Crystal record: ZrMnAs (Pnma)

The starting structure is that of ZrRuP (Pnma), with Ru replaced by Mn, and P replaced by As.

VASP relaxed the atoms and the lattice in PBE, with PBE PAW potentials (Mn_pv, As, Zr_sv), a 520 eV cutoff, Gaussian smearing of 0.1 eV and 4×7×4 k-points along the computed cell's own vectors. The spins are collinear and spin–orbit coupling is left out, so no moment has an orbital part. An atom's moment is the part within a sphere round it, so the atoms' moments needn't add up to the cell's. In a test, such moments on V to Ni lay typically 0.2 to 0.4 μB from measured ordered moments. In a test, a search of spin orders like the one below ended with antiparallel spins for three in four known antiferromagnets, and with parallel ones for seven in eight ferromagnets.

Computing times, on virtual CPUs of a shared Intel Xeon server
Method | k-points | Work | Runs | Total CPU time
PBE (VASP) | 4×7×4 | 1 cell of 12 atoms, relaxed | 5 | 4.2 h
A total includes any relaxation, mostly from another method's geometry, and further runs for band edges, spin states, other properties or references, whose cells and meshes can differ.

The PBE formation energy is against the pure elements, each relaxed by the same method, and has no fitted corrections. In a test on known compounds, such values lay typically 0.05 eV per atom from measured enthalpies, and over 0.18 in one case of ten. It doesn't show whether the crystal is stable against other compounds.

The crystal is orthorhombic, Pnma (No. 62), with a = 6.633 Å, b = 3.749 Å, c = 7.757 Å. These and the sites are of the conventional cell, and the computed one has 12 atoms.

Element | Site | Position | Spin moment in PBE (μB)
Mn | 4c | 0.3669, 1/4, 0.0604 | 2.26
As | 4c | 0.2381, 1/4, 0.3721 | −0.03
Zr | 4c | 0.0349, 3/4, 0.1770 | −0.16

Property | Method and value
Net spin moment of the 12-atom cell | PBE gives 8.15 μB
Formation energy | PBE gives −0.776 eV/atom
Volume | PBE gives 16.08 Å³ per atom

In PBE the state given has parallel spins, and no gap or one of under 0.1 eV. Its spins started with sizes of 4 μB on Mn. The crystal was first relaxed from a start with parallel spins, and two other patterns of signs were then tried at that geometry. The first state is the one given. The nearest other had antiparallel spins that cancel, and lay 30 meV per atom of Mn above it. An order that wasn't tried may lie lower. The relaxation kept the symmetry of the atoms and their starting spins. Any distortions of under 0.02 Å were then averaged out.